Relaxed structures: Ni5Al

The outermost plane of Ni on both faces of a (010) film of Ni5Al was replaced by Co, Cu or Pt. The film has 18 atoms in its cell. They relaxed, at the in-plane lattice that an earlier step gave it.

A (010) film of Ni5Al, about 11 Å thick ({110} on the underlying cubic axes), spin-polarized, relaxed in PBEsol:
18
Lattice="4.9315 0 0 0 3.5239 0 0 0 22.8832" pbc="T T F"
Ni 1.827 0 6.586
Ni 4.304 0 6.598
Ni 0.612 1.762 7.73
Al 3.073 1.762 7.714
Ni 1.831 0 8.981
Ni 4.332 0 8.988
Ni 0.614 1.762 10.207
Ni 3.115 1.762 10.199
Al 1.858 0 11.442
Ni 4.317 0 11.442
Ni 0.614 1.762 12.676
Ni 3.115 1.762 12.684
Ni 1.831 0 13.902
Ni 4.332 0 13.895
Ni 0.612 1.762 15.154
Al 3.073 1.762 15.169
Ni 1.827 0 16.297
Ni 4.304 0 16.285

A (010) film of Ni5Al, about 11 Å thick ({110} on the underlying cubic axes), with Co for the outermost Ni, spin-polarized, relaxed in PBEsol:
18
Lattice="4.9315 0 0 0 3.5239 0 0 0 22.7127" pbc="T T F"
Co 1.793 0 6.49
Co 4.321 0 6.486
Ni 0.614 1.762 7.595
Al 3.079 1.762 7.666
Ni 1.833 0 8.877
Ni 4.334 0 8.886
Ni 0.616 1.762 10.113
Ni 3.117 1.762 10.121
Al 1.858 0 11.356
Ni 4.322 0 11.356
Ni 0.616 1.762 12.6
Ni 3.117 1.762 12.591
Ni 1.833 0 13.836
Ni 4.334 0 13.827
Al 3.079 1.762 15.047
Ni 0.614 1.762 15.118
Co 1.793 0 16.223
Co 4.321 0 16.226

A (010) film of Ni5Al, about 11 Å thick ({110} on the underlying cubic axes), with Cu for the outermost Ni, spin-polarized, relaxed in PBEsol:
18
Lattice="4.9315 0 0 0 3.5239 0 0 0 22.7127" pbc="T T F"
Cu 1.819 0 6.424
Cu 4.323 0 6.427
Ni 0.611 1.762 7.643
Al 3.074 1.762 7.686
Ni 1.831 0 8.897
Ni 4.331 0 8.899
Ni 0.612 1.762 10.106
Ni 3.112 1.762 10.124
Al 1.849 0 11.356
Ni 4.316 0 11.356
Ni 0.612 1.762 12.606
Ni 3.112 1.762 12.589
Ni 1.831 0 13.816
Ni 4.331 0 13.813
Al 3.074 1.762 15.027
Ni 0.611 1.762 15.069
Cu 1.819 0 16.289
Cu 4.323 0 16.286

A (010) film of Ni5Al, about 11 Å thick ({110} on the underlying cubic axes), with Pt for the outermost Ni, spin-polarized, relaxed in PBEsol:
18
Lattice="4.9315 0 0 0 3.5239 0 0 0 22.7127" pbc="T T F"
Pt 1.837 0 6.208
Pt 4.306 0 6.365
Al 3.049 1.762 7.608
Ni 0.632 1.762 7.676
Ni 1.83 0 8.911
Ni 4.325 0 8.929
Ni 0.614 1.762 10.129
Ni 3.114 1.762 10.106
Al 1.859 0 11.356
Ni 4.316 0 11.356
Ni 0.614 1.762 12.584
Ni 3.114 1.762 12.607
Ni 1.83 0 13.801
Ni 4.325 0 13.784
Ni 0.632 1.762 15.037
Al 3.049 1.762 15.105
Pt 4.306 0 16.348
Pt 1.837 0 16.505
